Relaxed structures from a DFT study of Hf on Ta's site in Ta3N5 (Cmcm)

They can include metastable forms and reference structures, such as a clean host or a free molecule. Learned potentials proposed many of the starting structures, and made any amorphous part.

A periodic cell (HfN50Ta29, charge +3), relaxed in DD-RSH-CAM:
80
Lattice="0 -10.2616 0 0 0 10.2984 -9.6807 -5.1308 0" pbc="T T T"
Ta -7.697 -11.65 0.61
Ta -3.866 -11.619 0.632
N -0.002 -7.24 0.623
Ta -9.676 -6.759 0.552
Ta -5.806 -6.492 0.626
Ta -1.976 -6.519 0.616
N -5.795 -12.238 0.737
N -3.885 -7.116 0.737
N -7.73 -7.107 0.798
N -1.949 -1.98 0.792
N -7.74 -9.799 1.197
N -3.863 -9.765 1.222
N -1.942 -4.666 1.196
N -5.82 -4.635 1.217
N -0.006 -10.143 1.96
N -7.695 -12.563 2.574
Ta -7.73 -8.296 2.571
Ta -3.898 -8.225 2.574
Hf -0.002 -8.087 2.573
N -5.794 -7.557 2.573
N -1.991 -7.41 2.574
Ta -1.964 -3.166 2.57
Ta -5.797 -3.096 2.573
N -0.002 -2.601 2.572
N -3.889 -2.429 2.571
N -0.002 -10.148 3.181
N -7.732 -9.797 3.948
N -3.855 -9.766 3.927
N -1.94 -4.665 3.949
N -5.819 -4.634 3.93
N -7.73 -7.11 4.348
N -5.796 -12.239 4.407
N -3.887 -7.116 4.408
N -1.95 -1.982 4.352
Ta -7.7 -11.647 4.541
Ta -3.866 -11.621 4.517
N -0.003 -7.239 4.523
Ta -5.809 -6.49 4.525
Ta -1.977 -6.517 4.532
Ta -9.677 -6.757 4.594
Ta -7.711 -8.914 5.769
Ta -3.905 -8.885 5.752
Ta -5.776 -3.755 5.753
Ta -1.976 -3.778 5.769
N -9.677 -8.257 5.905
N -5.832 -8.273 5.929
N -3.847 -3.144 5.925
N -7.705 -13.416 5.961
Ta -0.004 -8.7 5.996
N -1.97 -8.285 5.961
N -9.678 -5.533 6.181
N -7.693 -10.73 6.379
N -3.867 -10.729 6.35
N -5.809 -5.599 6.355
N -2.006 -5.598 6.376
N -5.734 -12.895 7.723
Ta -7.559 -12.22 7.726
Ta -3.804 -12.212 7.724
N -3.937 -7.774 7.725
N 0.001 -7.75 7.723
N -7.801 -7.75 7.723
Ta -5.854 -7.087 7.723
Ta -2.105 -7.084 7.723
Ta -9.667 -6.988 7.721
N -1.872 -2.619 7.722
N -7.677 -10.727 9.068
N -3.857 -10.73 9.092
N -5.805 -5.598 9.091
N -2.003 -5.597 9.068
N -9.679 -5.535 9.259
Ta -0.006 -8.7 9.448
N -7.707 -13.418 9.487
N -9.678 -8.258 9.537
N -5.832 -8.273 9.52
N -1.971 -8.287 9.487
N -3.849 -3.145 9.522
Ta -7.711 -8.91 9.674
Ta -3.907 -8.886 9.692
Ta -5.779 -3.755 9.691
Ta -1.978 -3.776 9.673

A periodic cell (HfN50Ta29, charge +2, net moment 1 μB), relaxed in DD-RSH-CAM:
80
Lattice="0 -10.2616 0 0 0 10.2984 -9.6807 -5.1308 0" pbc="T T T"
Ta -7.702 -11.657 0.616
Ta -3.855 -11.627 0.63
N -0.002 -7.244 0.634
Ta -9.673 -6.639 0.596
Ta -5.814 -6.494 0.623
Ta -1.971 -6.524 0.621
N -5.79 -12.241 0.736
N -3.89 -7.113 0.734
N -7.735 -7.131 0.785
N -1.941 -2.003 0.78
N -7.752 -9.807 1.203
N -3.866 -9.77 1.219
N -1.931 -4.673 1.203
N -5.819 -4.637 1.219
N -0.007 -10.141 1.905
N -7.688 -12.573 2.574
Ta -7.744 -8.299 2.572
Ta -3.893 -8.228 2.572
Hf -0.001 -8.142 2.573
N -5.797 -7.557 2.571
N -1.994 -7.426 2.573
Ta -1.947 -3.167 2.571
Ta -5.799 -3.099 2.575
N 0 -2.603 2.57
N -3.883 -2.424 2.573
N 0.001 -10.152 3.226
N -7.745 -9.806 3.942
N -3.858 -9.768 3.927
N -1.928 -4.673 3.944
N -5.817 -4.639 3.933
N -5.791 -12.239 4.409
N -7.738 -7.135 4.36
N -3.89 -7.115 4.41
N -1.942 -2.002 4.363
Ta -7.704 -11.653 4.536
Ta -3.857 -11.624 4.521
N -0.002 -7.245 4.513
Ta -9.677 -6.628 4.548
Ta -5.818 -6.497 4.526
Ta -1.972 -6.522 4.528
Ta -7.737 -8.897 5.759
Ta -3.908 -8.889 5.751
Ta -5.775 -3.756 5.755
Ta -1.949 -3.761 5.759
N -5.834 -8.278 5.931
N -9.678 -8.231 5.913
N -3.845 -3.146 5.928
N -7.703 -13.416 5.962
Ta -0.004 -8.701 5.986
N -1.974 -8.284 5.962
N -9.68 -5.522 6.202
N -7.704 -10.728 6.371
N -3.863 -10.732 6.356
N -5.814 -5.601 6.355
N -1.99 -5.595 6.368
N -5.74 -12.896 7.725
Ta -7.568 -12.209 7.726
Ta -3.804 -12.224 7.725
N -7.794 -7.763 7.722
N -3.934 -7.773 7.724
N -0.001 -7.754 7.724
Ta -5.854 -7.099 7.721
Ta -2.098 -7.074 7.723
Ta -9.669 -7.03 7.721
N -1.882 -2.632 7.723
N -7.689 -10.726 9.074
N -3.854 -10.732 9.091
N -5.811 -5.604 9.086
N -1.989 -5.595 9.073
N -9.679 -5.522 9.242
N -7.704 -13.417 9.487
Ta -0.006 -8.702 9.459
N -5.834 -8.277 9.517
N -1.973 -8.286 9.486
N -9.679 -8.233 9.53
N -3.848 -3.149 9.52
Ta -7.737 -8.895 9.685
Ta -3.91 -8.887 9.691
Ta -5.777 -3.761 9.691
Ta -1.954 -3.762 9.684

A periodic cell (HfN50Ta29, charge +1), relaxed in DD-RSH-CAM:
80
Lattice="0 -10.2616 0 0 0 10.2984 -9.6807 -5.1308 0" pbc="T T T"
Ta -7.702 -11.655 0.618
Ta -3.846 -11.63 0.63
N -0.003 -7.237 0.637
Ta -9.675 -6.541 0.638
Ta -5.826 -6.499 0.624
Ta -1.972 -6.523 0.621
N -5.79 -12.239 0.737
N -3.893 -7.112 0.734
N -7.739 -7.146 0.778
N -1.94 -2.018 0.773
N -7.757 -9.81 1.206
N -3.867 -9.77 1.22
N -1.926 -4.677 1.206
N -5.819 -4.64 1.218
N -0.01 -10.138 1.848
N -7.688 -12.572 2.572
Ta -7.757 -8.293 2.574
Ta -3.893 -8.227 2.572
Hf -0.007 -8.17 2.572
N -5.797 -7.553 2.573
N -2 -7.43 2.572
Ta -1.937 -3.159 2.573
Ta -5.803 -3.097 2.573
N -0.002 -2.624 2.572
N -3.886 -2.417 2.572
N -0.001 -10.152 3.278
N -7.747 -9.809 3.94
N -3.859 -9.77 3.927
N -1.93 -4.676 3.939
N -5.816 -4.64 3.931
N -5.792 -12.24 4.407
N -7.739 -7.148 4.367
N -3.893 -7.113 4.411
N -1.942 -2.017 4.37
Ta -7.706 -11.652 4.533
Ta -3.848 -11.628 4.521
N -0.004 -7.241 4.51
Ta -9.677 -6.53 4.505
Ta -5.829 -6.498 4.525
Ta -1.974 -6.519 4.529
Ta -7.753 -8.884 5.756
Ta -3.906 -8.888 5.753
Ta -5.775 -3.757 5.756
Ta -1.932 -3.75 5.756
N -5.829 -8.28 5.931
N -9.677 -8.247 5.937
N -3.847 -3.147 5.926
N -7.705 -13.422 5.961
Ta -0.001 -8.711 5.976
N -1.968 -8.288 5.964
N 0.001 -0.396 6.219
N -7.712 -10.73 6.367
N -3.863 -10.732 6.357
N -5.812 -5.602 6.359
N -1.974 -5.598 6.366
N -9.678 -12.89 7.724
N -5.747 -12.901 7.724
Ta -7.582 -12.203 7.726
Ta -3.809 -12.231 7.725
N -7.779 -7.77 7.722
N -3.924 -7.778 7.725
Ta -9.666 -7.063 7.72
Ta -5.844 -7.106 7.723
Ta -2.08 -7.071 7.725
N -1.894 -2.64 7.722
N -7.695 -10.727 9.075
N -3.854 -10.732 9.087
N -5.809 -5.602 9.085
N -1.983 -5.597 9.075
N 0.001 -0.395 9.227
N -7.707 -13.421 9.489
Ta -0.004 -8.712 9.471
N -5.831 -8.28 9.517
N -1.968 -8.289 9.487
N -9.678 -8.248 9.506
N -3.849 -3.147 9.522
Ta -7.753 -8.884 9.691
Ta -3.909 -8.887 9.69
Ta -5.777 -3.759 9.688
Ta -1.936 -3.751 9.689

A periodic cell (HfN50Ta29, net moment 1 μB), relaxed in DD-RSH-CAM:
80
Lattice="0 -10.2616 0 0 0 10.2984 -9.6807 -5.1308 0" pbc="T T T"
Ta -7.714 -11.648 0.617
Ta -3.85 -11.625 0.628
N -0.004 -7.21 0.648
Ta -9.68 -6.507 0.622
Ta -5.826 -6.496 0.622
Ta -1.965 -6.516 0.62
N -5.793 -12.236 0.737
N -3.892 -7.109 0.736
N -7.74 -7.135 0.767
N -1.943 -2.005 0.766
N -7.755 -9.801 1.206
N -3.873 -9.767 1.222
N -1.934 -4.669 1.211
N -5.816 -4.636 1.217
N -9.675 -15.249 1.852
N -7.683 -12.568 2.57
Ta -7.779 -8.274 2.566
Ta -3.901 -8.22 2.574
Hf -0.01 -8.167 2.572
N -5.807 -7.541 2.571
N -2.011 -7.432 2.572
Ta -5.803 -3.09 2.571
Ta -1.926 -3.141 2.58
N -0.008 -2.603 2.577
N -3.884 -2.406 2.571
N -0.011 -10.122 3.33
N -7.745 -9.801 3.935
N -3.867 -9.767 3.927
N -1.929 -4.668 3.939
N -5.815 -4.638 3.927
N -5.795 -12.239 4.404
N -7.739 -7.137 4.375
N -3.893 -7.109 4.405
N -1.949 -2.01 4.383
Ta -7.717 -11.644 4.532
Ta -3.854 -11.625 4.522
N -0.003 -7.204 4.495
Ta -5.829 -6.496 4.524
Ta -1.967 -6.514 4.53
Ta 0 -1.388 4.537
Ta -7.752 -8.885 5.751
Ta -3.897 -8.884 5.755
Ta -5.78 -3.756 5.752
Ta -1.929 -3.751 5.764
Ta -9.679 -13.889 5.938
N -7.712 -13.423 5.945
N -9.675 -8.285 5.933
N -5.82 -8.278 5.926
N -1.958 -8.288 5.944
N -3.856 -3.146 5.924
N -0.002 -0.416 6.289
N -7.715 -10.734 6.369
N -3.865 -10.729 6.36
N -5.806 -5.601 6.36
N -1.971 -5.603 6.371
N -9.678 -12.938 7.718
N -5.762 -12.909 7.723
Ta -7.612 -12.219 7.721
Ta -3.816 -12.24 7.725
N -7.752 -7.787 7.725
N -3.902 -7.787 7.723
Ta -9.66 -7.103 7.729
Ta -5.827 -7.113 7.723
Ta -2.04 -7.087 7.724
N -1.912 -2.664 7.721
N -7.708 -10.731 9.067
N -3.855 -10.731 9.084
N -5.804 -5.6 9.081
N -1.969 -5.602 9.07
N -9.665 -5.546 9.151
N -7.714 -13.42 9.499
Ta -0.002 -8.758 9.49
N -9.678 -8.285 9.513
N -5.82 -8.278 9.523
N -1.959 -8.29 9.502
N -3.855 -3.145 9.524
Ta -7.757 -8.885 9.68
Ta -3.901 -8.885 9.691
Ta -5.784 -3.754 9.687
Ta -1.931 -3.751 9.695

A periodic cell (HfN50Ta29, charge -1), relaxed in DD-RSH-CAM:
80
Lattice="0 -10.2616 0 0 0 10.2984 -9.6807 -5.1308 0" pbc="T T T"
Ta -7.743 -11.637 0.622
Ta -3.863 -11.63 0.613
Ta -9.678 -6.514 0.597
Ta -5.809 -6.5 0.615
Ta -1.93 -6.511 0.626
N -5.793 -12.245 0.745
N -3.889 -7.115 0.741
N 0.001 -7.073 0.701
N -7.744 -7.118 0.758
N -1.937 -1.983 0.761
N -7.739 -9.781 1.217
N -3.871 -9.777 1.217
N 0 -9.818 1.153
N -5.815 -4.646 1.217
N -1.948 -4.65 1.214
N -7.682 -12.623 2.574
Ta -7.759 -8.252 2.571
Ta -3.889 -8.235 2.572
Hf -0.007 -8.246 2.571
N -5.815 -7.547 2.572
N -2.007 -7.488 2.568
Ta -5.808 -3.102 2.571
Ta -1.942 -3.122 2.571
N -0.001 -2.456 2.572
N -3.867 -2.421 2.571
N -7.73 -9.781 3.931
N -3.866 -9.778 3.929
N -1.945 -4.651 3.931
N -5.809 -4.646 3.93
N -9.676 -14.947 3.993
N -5.794 -12.245 4.398
N -7.744 -7.117 4.382
N -3.89 -7.115 4.401
N -0.002 -7.075 4.441
N -1.938 -1.984 4.382
Ta -7.746 -11.639 4.524
Ta -3.866 -11.63 4.535
Ta -5.812 -6.498 4.534
Ta -1.932 -6.508 4.525
Ta -9.679 -6.514 4.553
Ta -7.739 -8.9 5.764
Ta -3.872 -8.884 5.763
Ta 0 -8.908 5.766
Ta -5.806 -3.755 5.763
Ta -1.939 -3.766 5.765
N -7.737 -13.418 5.92
N -9.676 -8.305 5.92
N -5.807 -8.283 5.921
N -1.936 -8.289 5.922
N -3.866 -3.152 5.919
N -7.727 -10.739 6.371
N -3.87 -10.739 6.365
N -5.811 -5.608 6.366
N -1.954 -5.608 6.368
N -0.001 -0.496 6.392
N -5.799 -12.954 7.722
N -9.675 -12.931 7.724
Ta -7.732 -12.269 7.723
Ta -3.856 -12.273 7.723
N -7.737 -7.828 7.724
N -3.872 -7.823 7.723
Ta -9.667 -7.16 7.724
Ta -5.797 -7.142 7.724
Ta -1.919 -7.139 7.724
N -1.936 -2.697 7.722
N -7.718 -10.74 9.073
N -3.865 -10.74 9.076
N -9.676 -5.628 9.053
N -5.805 -5.609 9.078
N -1.951 -5.608 9.071
N -7.737 -13.42 9.526
N -9.679 -8.308 9.525
N -5.808 -8.285 9.526
N -1.937 -8.287 9.525
N -3.867 -3.152 9.526
Ta -7.744 -8.897 9.677
Ta -3.876 -8.884 9.677
Ta -0.001 -8.907 9.673
Ta -5.809 -3.754 9.679
Ta -1.941 -3.769 9.676
